Computed properties of Bi3Sb3S2Te7 (P1)

The starting structure is that of Bi2Te3 (R-3m), with 1/2 of the Bi replaced by Sb and 2/9 of the Te replaced by S in one ordered arrangement.

Method
HSE06+D3: hybrid DFT (VASP), gave the structure
r2SCAN+D3(BJ): meta-GGA DFT (our DFT code), relaxed for itself

Computing times, on virtual CPUs of a shared AMD EPYC server
Method | k-points | One run
HSE06+D3 (VASP) | 4×2×2 | not given
r2SCAN+D3(BJ) (our DFT code) | 6×3×3 | 2.7 min on 2 CPUs
r2SCAN+D4 (VASP) | 6×3×3 | not given
mTASK (VASP) | 6×3×3 | not given
One run is the wall time to compute the 15-atom cell from scratch, at fixed geometry with those k-points, plus any analysis of its bands, orbitals and charges, which differs between methods. Semilocal runs correct the energies, forces and stresses of HSE06+D3 (VASP) for a coarse k-mesh, and a single run's time leaves them out.

Spin-orbit coupling is left out of the properties listed below, though the crystal holds Bi, Sb and Te. The formation energy's elemental references include the S8 molecule. HSE06+D3 (VASP): In tests on layered crystals, this functional mostly had a layer's own lattice within 1%, but put the layers 2 to 3% too far apart. The HSE06+D3 k-mesh is coarse, which can put its gap about 0.05 eV off.

Structure
The crystal is triclinic (P1). Its primitive cell in POSCAR format:
Bi3Sb3S2Te7
1.0
0.0086 -4.297 -0.0043
2.4144 -0.015 -10.2996
10.9743 -2.1707 0.025
S Sb Te Bi
2 3 7 3
Direct
0.8055 0.6725 0.5062
0.3805 0.6673 0.1955
0.9324 0.7943 0.277
0.161 0.7999 0.5933
0.4487 0.1958 0.0661
0.991 0.9999 0.0047
0.9237 0.3603 0.1356
0.0567 0.6342 0.8534
0.333 0.9934 0.3297
0.2646 0.365 0.4734
0.6777 0.9802 0.6684
0.5895 0.3585 0.8084
0.816 0.1965 0.4001
0.117 0.1885 0.737
0.5027 0.7937 0.9512

Properties
Band gap (eV): HSE06+D3 gives 1.11, r2SCAN+D3(BJ) gives 0.83
Formation energy (eV/atom): r2SCAN+D3(BJ) gives −0.212
Volume per atom (Å³): HSE06+D3 gives 32.39, r2SCAN+D3(BJ) gives 32.33
Harmonic-mean electron mass (m_e): r2SCAN+D3(BJ) gives 0.215

In HSE06+D3 the gap is indirect; the valence edge is mainly Te p. mTASK in the program VASP disagrees on the harmonic-mean electron mass, giving 0.659 m_e. rVV10 in our DFT code disagrees on the band gap, giving 0.36 eV.

Stability
The machine-learned potential PET-OMat-S+D3(BJ) relaxes the crystal into a higher symmetry, or very nearly so.